Crystal record: TiHfCAs (P3m1)

This crystal was built from TiHfCN (P3m1; itself made from HfN by substitution) by replacing N by As.

The geometry is from r2SCAN (our DFT code, 500 eV cutoff) under symmetry constraints. Values from PBEsol (our DFT code) follow a separate relaxation.

Computing times, on virtual CPUs of a shared Intel Xeon (Granite Rapids) server
Method | k-points | One run
r2SCAN (our DFT code) | 13×13×6 | 3 min on 1 CPU
r2SCAN (VASP) | 13×13×6 | not given
PBEsol (our DFT code) | 13×13×6 | 58 s on 1 CPU
revTPSS (VASP) | 13×13×6 | not given
One run is the wall time to compute the 4-atom cell from scratch, at fixed geometry with those k-points, plus any analysis of its bands, orbitals and charges, which differs between methods.

The formation energy's elemental references include diamond-cubic C. The plasma energy is the unscreened one, from the bands' slopes on the Fermi surface, which was sampled on a fine grid of its own, and not on the k-mesh. It is not the plasmon's energy, which is shifted by transitions between bands. Among metals that have been measured, Drude fits to optical data mostly come within 10% of such values for simple and noble metals. They are up to about 40% lower for transition metals and their compounds, and lower still for strongly correlated ones. The mean over directions is a root mean square, and can be far from the value in any one direction: here the values in the basal plane and along c differ by a factor of up to 1.8. Spin-orbit coupling can matter with Hf: in tests on metals with 5d elements, it lowered the plasma energy by 5% typically and 17% at most. The product ρλ of resistivity and mean free path follows from the Fermi surface alone, which was sampled on a fine grid of its own, and not on the k-mesh. It assumes one mean free path λ for all electrons, and gives neither ρ nor λ by itself. The smaller it is, the less resistivity a thin film's or wire's surfaces add. As a guide to real films it is rough: among metals that have been measured, fits to resistivity against thickness match it for some, and are larger for most, at times tenfold. The mean over directions is a harmonic one, and can be far from the value in any one direction: here the values in the basal plane and along c differ by a factor of up to 3.4. Spin-orbit coupling can matter with Hf: in tests on W and Pt, it raised ρλ by 10 to 25%.

The crystal is trigonal (P3m1). Its primitive cell in JSON:
{"lattice_angstrom": [[3.3079, 0.0, 0.0], [-1.654, 2.8647, 0.0], [0.0, 0.0, 6.2194]], "species": ["C", "As", "Ti", "Hf"], "fractional": [[0.0, 0.0, 0.51], [0.0, 0.0, 0.9849], [0.6667, 0.3333, 0.6936], [0.3333, 0.6667, 0.3115]]}

Method | Formation energy (eV/atom) | Volume per atom (Å³) | Drude plasma energy (mean over directions), in eV | Resistivity times mean free path, ρλ (mean over directions), in 10⁻¹⁶ Ω m²
r2SCAN | −0.845 | 14.73 | 3.55 | 13.3
PBEsol | −0.788 | 14.39 | 3.93 | 11.1

It has no band gap in r2SCAN, and the states at the Fermi level are mainly Ti d and Hf d.

At 0 K, the machine-learned potential PET-MAD-S 1.6 finds no imaginary vibration in a supercell of 16 atoms.